Relaxed structures: GaInSb2

Biaxial strain was applied to GaInSb2 in the (0001) plane. Positive strain is tensile. The atoms and the rest of the lattice relaxed, so that the only stress is the imposed one.

GaInSb2 (P3m1), -2% biaxial strain in the (0001) plane, relaxed in LDA (VASP):
{"group": "P3m1", "cell": {"a": 4.321, "c": 7.367}, "sites": [["Ga", "1b", "1/3", "2/3", 0.4988], ["In", "1a", 0, 0, 0.9937], ["Sb", "1a", 0, 0, 0.6151], ["Sb", "1b", "1/3", "2/3", 0.1425]]}

GaInSb2 (P3m1), -1% biaxial strain in the (0001) plane, relaxed in LDA (VASP):
{"group": "P3m1", "cell": {"a": 4.365, "c": 7.329}, "sites": [["Ga", "1b", "1/3", "2/3", 0.4997], ["In", "1a", 0, 0, 0.9953], ["Sb", "1a", 0, 0, 0.6142], ["Sb", "1b", "1/3", "2/3", 0.141]]}

GaInSb2 (P3m1), +1% biaxial strain in the (0001) plane, relaxed in LDA (VASP):
{"group": "P3m1", "cell": {"a": 4.454, "c": 7.259}, "sites": [["Ga", "1b", "1/3", "2/3", 0.5015], ["In", "1a", 0, 0, 0.9983], ["Sb", "1a", 0, 0, 0.6123], ["Sb", "1b", "1/3", "2/3", 0.1381]]}

GaInSb2 (P3m1), +2% biaxial strain in the (0001) plane, relaxed in LDA (VASP):
{"group": "P3m1", "cell": {"a": 4.498, "c": 7.224}, "sites": [["Ga", "1b", "1/3", "2/3", 0.5023], ["In", "1a", 0, 0, 0.9998], ["Sb", "1a", 0, 0, 0.6114], ["Sb", "1b", "1/3", "2/3", 0.1366]]}

GaInSb2 (P3m1), +2% biaxial strain in the (0001) plane, other dimensions held, relaxed in LDA (VASP):
{"group": "P3m1", "cell": {"a": 4.498, "c": 7.294}, "sites": [["Ga", "1b", "1/3", "2/3", 0.5014], ["In", "1a", 0, 0, 0.9991], ["Sb", "1a", 0, 0, 0.6123], ["Sb", "1b", "1/3", "2/3", 0.1373]]}
